Relaxed structures: La2MnPt3As4

One point defect at a time was put into La2MnPt3As4: As vacancy (site 2 of 3); La vacancy; Pt vacancy (4-fold site). The perfect cell has 30 atoms. Its lattice was held, and the atoms relaxed.

La2MnPt3As4 (P-4m2), spin-polarized, not the ground state, relaxed in PBEsol:
{"group": "P-4m2", "cell": {"a": 4.388, "c": 9.956}, "sites": [["As", "1c", 0.5, 0.5, 0.5], ["As", "1d", 0, 0, 0.5], ["As", "2g", 0, 0.5, 0.8705], ["La", "2g", 0, 0.5, 0.2543], ["Mn", "1a", 0, 0, 0], ["Pt", "1b", 0.5, 0.5, 0], ["Pt", "2g", 0, 0.5, 0.621]]}

A neutral As vacancy (site 2 of 3) in La2MnPt3As4 (P-4m2), 30-atom cell, spin-polarized, not the ground state, relaxed in PBEsol:
{"group": "C222", "cell": {"a": 6.206, "b": 18.617, "c": 9.956}, "sites": [["As", "2c", 0, 0.5, 0.5], ["As", "4h", 0, 0.1595, 0.5], ["As", "4h", 0, 0.3342, 0.5], ["As", "4k", 0.25, 0.25, 0.8671], ["As", "8l", 0.2483, 0.0827, 0.1304], ["La", "4k", 0.25, 0.25, 0.2591], ["La", "8l", 0.2468, 0.0816, 0.742], ["Mn", "2a", 0, 0, 0], ["Mn", "4g", 0, 0.333, 0], ["Pt", "2b", 0, 0.5, 0], ["Pt", "4g", 0, 0.1676, 0], ["Pt", "4k", 0.25, 0.25, 0.6156], ["Pt", "8l", 0.2463, 0.4184, 0.3768]]}

A neutral La vacancy in La2MnPt3As4 (P-4m2), 30-atom cell, spin-polarized, not the ground state, relaxed in PBEsol:
29
Lattice="4.388 -4.388 0 8.776 4.388 0 0 0 9.9556" pbc="T T T"
Pt 6.582 -2.194 0.019
Mn 8.792 0.058 0.064
Mn 8.76 4.33 0.064
As 2.208 -0.026 1.309
As 6.568 0.026 1.309
As 10.97 0 1.326
La 4.372 -2.22 2.551
La 8.792 -2.168 2.551
Pt 2.243 0.045 3.785
Pt 6.533 -0.045 3.785
Pt 10.97 0 3.789
As 8.768 0.027 4.919
As 6.609 2.188 4.914
As 10.943 2.2 4.914
As 8.784 4.361 4.919
As 6.582 -2.194 5.017
As 4.388 0 5.029
Pt 4.36 -2.227 6.172
Pt 8.804 -2.161 6.172
Pt 8.776 2.194 6.217
La 2.179 -0.025 7.416
La 6.597 0.025 7.416
La 10.97 0 7.392
As 4.409 -2.203 8.657
As 8.755 -2.185 8.657
As 8.776 2.194 8.682
Pt 2.243 -2.22 9.904
Mn 4.388 0 9.949
Pt 6.533 2.22 9.904

A neutral Pt vacancy (4-fold site) in La2MnPt3As4 (P-4m2), 30-atom cell, spin-polarized, not the ground state, relaxed in PBEsol:
{"group": "C222", "cell": {"a": 6.206, "b": 18.617, "c": 9.956}, "sites": [["As", "2c", 0, 0.5, 0.5], ["As", "2d", 0, 0, 0.5], ["As", "4h", 0, 0.1664, 0.5], ["As", "4h", 0, 0.3337, 0.5], ["As", "4k", 0.25, 0.25, 0.8716], ["As", "8l", 0.2403, 0.4191, 0.1252], ["La", "4k", 0.25, 0.25, 0.254], ["La", "8l", 0.2496, 0.0832, 0.747], ["Mn", "2a", 0, 0, 0], ["Mn", "4g", 0, 0.3324, 0], ["Pt", "4g", 0, 0.1643, 0], ["Pt", "4k", 0.25, 0.25, 0.6216], ["Pt", "8l", 0.2492, 0.0833, 0.3775]]}
